Relaxed structures: Ca3SiO

In Ca3SiO, every Si atom was replaced by Ge or Sn. Each began in the structure of Ca3SiO, and the atoms and the lattice relaxed within its symmetry.

Ca3GeO (Imma), relaxed in CAM-B3LYP:
{"group": "Imma", "cell": {"a": 6.645, "b": 9.406, "c": 6.677}, "sites": [["Ca", "4e", 0, 0.25, 0.0451], ["Ca", "8g", 0.25, 0.0231, 0.75], ["Ge", "4e", 0, 0.25, 0.5014], ["O", "4a", 0, 0, 0]]}

Ca3SnO (started in Pm-3m), relaxed in CAM-B3LYP:
{"group": "Cmmm", "cell": {"a": 6.806, "b": 6.807, "c": 4.811}, "sites": [["Ca", "2d", 0, 0, 0.5], ["Ca", "4e", 0.25, 0.25, 0], ["O", "2a", 0, 0, 0], ["Sn", "2c", 0, 0.5, 0.5]]}

Ca3GeO (Imma), held on the lattice of Ca3SiO, relaxed in HSE06:
{"group": "Imma", "cell": {"a": 6.645, "b": 9.4, "c": 6.668}, "sites": [["Ca", "4e", 0, 0.25, 0.0343], ["Ca", "8g", 0.25, 0.0174, 0.75], ["Ge", "4e", 0, 0.25, 0.5006], ["O", "4a", 0, 0, 0]]}

Ca3GeO (Imma), held on the lattice of Ca3SiO, relaxed in PBEsol:
{"group": "Imma", "cell": {"a": 6.583, "b": 9.308, "c": 6.602}, "sites": [["Ca", "4e", 0, 0.25, 0.0371], ["Ca", "8g", 0.25, 0.0189, 0.75], ["Ge", "4e", 0, 0.25, 0.5009], ["O", "4a", 0, 0, 0]]}

Ca3GeO (Imma), held on the lattice of Ca3SiO, relaxed in r2SCAN:
{"group": "Imma", "cell": {"a": 6.636, "b": 9.387, "c": 6.658}, "sites": [["Ca", "4e", 0, 0.25, 0.039], ["Ca", "8g", 0.25, 0.0198, 0.75], ["Ge", "4e", 0, 0.25, 0.501], ["O", "4a", 0, 0, 0]]}

Ca3GeO (Imma), held on the lattice of Ca3SiO, relaxed in CAM-B3LYP:
{"group": "Imma", "cell": {"a": 6.634, "b": 9.389, "c": 6.664}, "sites": [["Ca", "4e", 0, 0.25, 0.0448], ["Ca", "8g", 0.25, 0.0229, 0.75], ["Ge", "4e", 0, 0.25, 0.5013], ["O", "4a", 0, 0, 0]]}
